Relaxed structures: EuRh3B

In EuRh3B, one Eu atom in 7 was replaced by Sc or Sr. All runs used one cell of 35 atoms, in which the atoms and the lattice relaxed.

EuRh3B (R-3m), spin-polarized, relaxed in PBEsol:
{"group": "R-3m", "cell": {"a": 5.91, "c": 7.24}, "sites": [["B", "3b", 0, 0, 0.5], ["Eu", "3a", 0, 0, 0], ["Rh", "9e", 0, 0.5, 0]]}

EuRh3B (started in R-3m), spin-polarized, relaxed in r2SCAN:
{"group": "Pm-3m", "cell": {"a": 4.217}, "sites": [["B", "1b", 0.5, 0.5, 0.5], ["Eu", "1a", 0, 0, 0], ["Rh", "3c", 0, 0.5, 0.5]]}

Sc substituting for Eu in EuRh3B (R-3m), 1 in 7, spin-polarized, relaxed in PBEsol:
{"group": "R-3", "cell": {"a": 15.582, "c": 7.217}, "sites": [["B", "3b", 0, 0, 0.5], ["B", "18f", 0.0477, 0.8092, 0.1669], ["Eu", "18f", 0.0479, 0.8095, 0.6645], ["Rh", "9e", 0, 0.5, 0], ["Rh", "18f", 0.0231, 0.9072, 0.3251], ["Rh", "18f", 0.0234, 0.4051, 0.3351], ["Rh", "18f", 0.0694, 0.2084, 0.0003], ["Sc", "3a", 0, 0, 0]]}

Sc substituting for Eu in EuRh3B (R-3m), 1 in 7, spin-polarized, relaxed in r2SCAN:
{"group": "R-3", "cell": {"a": 15.718, "c": 7.274}, "sites": [["B", "3b", 0, 0, 0.5], ["B", "18f", 0.0478, 0.8092, 0.1668], ["Eu", "18f", 0.0484, 0.8101, 0.665], ["Rh", "9e", 0, 0.5, 0], ["Rh", "18f", 0.0232, 0.9078, 0.3236], ["Rh", "18f", 0.0235, 0.4042, 0.3339], ["Rh", "18f", 0.0691, 0.208, 0.0005], ["Sc", "3a", 0, 0, 0]]}

Sr substituting for Eu in EuRh3B (R-3m), 1 in 7, spin-polarized, relaxed in PBEsol:
{"group": "R-3", "cell": {"a": 15.657, "c": 7.249}, "sites": [["B", "3b", 0, 0, 0.5], ["B", "18f", 0.0475, 0.81, 0.1662], ["Eu", "18f", 0.0473, 0.8096, 0.668], ["Rh", "9e", 0, 0.5, 0], ["Rh", "18f", 0.0241, 0.4047, 0.3324], ["Rh", "18f", 0.0242, 0.9033, 0.3383], ["Rh", "18f", 0.0727, 0.2178, 0.9996], ["Sr", "3a", 0, 0, 0]]}
